Relaxed structures: FeB

In FeB, one Fe atom in 12 was replaced by Mo or Sb. All runs used one cell of 24 atoms, in which the atoms and the lattice relaxed.

Mo substituting for Fe in FeB (Cmcm), 1 in 12, spin-polarized, relaxed in r2SCAN (VASP):
{"group": "Imm2", "cell": {"a": 5.883, "b": 8.867, "c": 7.709}, "sites": [["B", "2a", 0, 0, 0.3131], ["B", "2b", 0, 0.5, 0.8118], ["B", "4c", 0.2487, 0.5, 0.9418], ["B", "4d", 0, 0.1698, 0.8069], ["B", "4d", 0, 0.3314, 0.3069], ["B", "8e", 0.2462, 0.3307, 0.4381], ["Fe", "2b", 0, 0.5, 0.519], ["Fe", "4c", 0.248, 0.5, 0.227], ["Fe", "4d", 0, 0.1657, 0.5216], ["Fe", "4d", 0, 0.3343, 0.0215], ["Fe", "8e", 0.2458, 0.3323, 0.7325], ["Mo", "2a", 0, 0, 0.0225]]}

Mo substituting for Fe in FeB (Cmcm), 1 in 12, spin-polarized, relaxed in PBEsol (GPAW):
{"group": "Imm2", "cell": {"a": 5.887, "b": 8.705, "c": 7.584}, "sites": [["B", "2a", 0, 0, 0.3167], ["B", "2b", 0, 0.5, 0.81], ["B", "4c", 0.2474, 0.5, 0.9503], ["B", "4d", 0, 0.1684, 0.8011], ["B", "4d", 0, 0.3298, 0.3004], ["B", "8e", 0.245, 0.3289, 0.4397], ["Fe", "2b", 0, 0.5, 0.5134], ["Fe", "4c", 0.2464, 0.5, 0.2306], ["Fe", "4d", 0, 0.1664, 0.5177], ["Fe", "4d", 0, 0.3305, 0.0196], ["Fe", "8e", 0.2403, 0.3364, 0.735], ["Mo", "2a", 0, 0, 0.0221]]}

Sb substituting for Fe in FeB (Cmcm), 1 in 12, spin-polarized, relaxed in r2SCAN (VASP) (doubtful: two programs disagree under PBEsol):
{"group": "Imm2", "cell": {"a": 5.933, "b": 8.933, "c": 7.68}, "sites": [["B", "2a", 0, 0, 0.3377], ["B", "2b", 0, 0.5, 0.7987], ["B", "4c", 0.2451, 0.5, 0.9418], ["B", "4d", 0, 0.1804, 0.8028], ["B", "4d", 0, 0.3357, 0.3067], ["B", "8e", 0.2424, 0.3217, 0.4365], ["Fe", "2b", 0, 0.5, 0.5148], ["Fe", "4c", 0.2483, 0, 0.7302], ["Fe", "4d", 0, 0.166, 0.5248], ["Fe", "4d", 0, 0.3423, 0.0169], ["Fe", "8e", 0.2443, 0.1664, 0.2302], ["Sb", "2a", 0, 0, 0.0357]]}

Sb substituting for Fe in FeB (Cmcm), 1 in 12, spin-polarized, relaxed in PBEsol (GPAW) (doubtful: two programs disagree under PBEsol):
{"group": "Imm2", "cell": {"a": 6.069, "b": 8.779, "c": 7.366}, "sites": [["B", "2a", 0, 0, 0.3532], ["B", "2b", 0, 0.5, 0.7998], ["B", "4c", 0.2459, 0.5, 0.9566], ["B", "4d", 0, 0.1895, 0.7891], ["B", "4d", 0, 0.3402, 0.2948], ["B", "8e", 0.2421, 0.3202, 0.4376], ["Fe", "2b", 0, 0.5, 0.5104], ["Fe", "4c", 0.2272, 0, 0.7423], ["Fe", "4d", 0, 0.1808, 0.5183], ["Fe", "4d", 0, 0.3412, 0.0106], ["Fe", "8e", 0.2391, 0.1598, 0.2321], ["Sb", "2a", 0, 0, 0.0341]]}
